Na4ZnCdS4 (I222)

Na4ZnCdS4 was modelled from Na2ZnS2 (Ibam) by replacing 50% of the Zn by Cd in an ordered pattern.

Structure relaxed by PBEsol in the program VASP. Also run on that structure: the hybrid B3LYP (Quantum ESPRESSO) and SCAN (VASP). Relaxed separately: the machine-learned potential MACE-MPA-0.

Computing times, on virtual CPUs of a shared Intel Xeon server
Method | k-points | One run
PBEsol (VASP) | 6×6×6 | not given
SCAN (VASP) | 6×6×6 | not given
B3LYP (Quantum ESPRESSO) | 3×3×3 | 20 min on 16 CPUs
MACE-MPA-0 | n/a | under 1 s on 1 CPU
One run is the wall time to compute the 10-atom cell from scratch, at fixed geometry with those k-points, plus any analysis of its bands, orbitals and charges, which differs between methods.

The formation energy's elemental references include the S8 molecule.

{"space_group": "I222 (No. 23)", "abc_angstrom": [6.181, 6.568, 10.894], "angles": [90, 90, 90], "sites": [["Na", "8k", 0.2345, 0.1433, 0.3589], ["S", "8k", 0.2714, 0.2201, 0.1128], ["Cd", "2a", 0, 0, 0], ["Zn", "2b", 0.5, 0, 0]]}

Property | Method and value
Band gap (eV) | PBEsol gives 2.00, B3LYP gives 3.48, SCAN gives 2.63
Formation energy (eV/atom) | PBEsol gives −0.930, MACE-MPA-0 gives −0.939
Volume per atom (Å³) | PBEsol gives 22.11, MACE-MPA-0 gives 23.37
Mean static permittivity | PBEsol gives 14.4
Bulk modulus (GPa) | PBEsol gives 30, MACE-MPA-0 gives 27
Harmonic-mean electron mass (m_e) | PBEsol gives 0.240
Harmonic-mean hole mass (m_e) | PBEsol gives 0.78
Mean electronic permittivity | PBEsol gives 4.49
Shear modulus (GPa) | PBEsol gives 12, MACE-MPA-0 gives 12

In PBEsol the gap is direct; the valence edge is mainly S p; the conduction edge is mainly S s and Na s.

At 0 K, PBEsol finds no imaginary vibration at the zone centre, though MACE-MPA-0 finds a vibration that is very soft or unstable.